Crystal record: MgCdHgZnTe4 (Pm)

This crystal was derived from MgCd2ZnTe4 (Pmm2; itself made from MgCdTe2 by substitution) by replacing 50% of the Cd by Hg in an ordered pattern.

The geometry is from HSE06 (our DFT code, 420 eV cutoff) under symmetry constraints. Single-point runs followed with G0W0@HSE06 (VASP). Values from r2SCAN (our DFT code) follow a separate relaxation.

Computing times, on virtual CPUs of a shared AMD EPYC server
Method | k-points | One run
HSE06 (our DFT code) | 5×3×4 | 2.3 min on 2 CPUs
r2SCAN (our DFT code) | 5×3×4 | 1.7 min on 1 CPU
r2SCAN+D3(BJ) (our DFT code) | 5×3×4 | 91 s on 1 CPU
r2SCAN-L (VASP) | 5×3×4 | not given
HSE12 (our DFT code) | 4×2×3 | 84 s on 2 CPUs
G0W0@HSE06 (VASP) | 3×1×2 | not given
evGW@r2SCAN (VASP) | 3×1×2 | not given
One run is the wall time to compute the 8-atom cell from scratch, at fixed geometry with those k-points, plus any analysis of its bands, orbitals and charges, which differs between methods. Semilocal runs correct the energies, forces and stresses of HSE12 (our DFT code) for a coarse k-mesh, and a single run's time leaves them out.

The G0W0@HSE06 gap is rough, as its basis and k-mesh aren't fully converged. Spin-orbit coupling is left out of the properties listed below, though the crystal holds Hg and Te.

The crystal is monoclinic, Pm (No. 6), with a = 6.415 Å, b = 4.551 Å, c = 9.119 Å, β = 90.0°. Its sites are Mg 1b (0.498, 1/2, 0.500); Zn 1b (0.503, 1/2, 0.001); Hg 1a (0.001, 0, 0.242); Cd 1a (0.000, 0, 0.757); Te 1b (0.737, 1/2, 0.242), 1a (0.275, 0, 0.000), 1b (0.737, 1/2, 0.759), 1a (0.249, 0, 0.500).

Band gap (eV): HSE06 gives 1.53, G0W0@HSE06 gives 1.80, r2SCAN gives 1.16
Formation energy (eV/atom): HSE06 gives −0.624, r2SCAN gives −0.584
Volume per atom (Å³): HSE06 gives 33.28, r2SCAN gives 33.17
Harmonic-mean electron mass (m_e): r2SCAN gives 0.103

In HSE06 the gap is direct. evGW@r2SCAN tends to overestimate gaps. The self-consistent evGW@r2SCAN in the program VASP gives a band gap of 1.76 eV. Local-orbital LDA in the program GPAW disagrees on the band gap, giving 0.50 eV. All-electron PBEsol in the program FLEUR disagrees on the band gap, giving 0.61 eV.

At 0 K, HSE06 finds no imaginary vibration at the zone centre.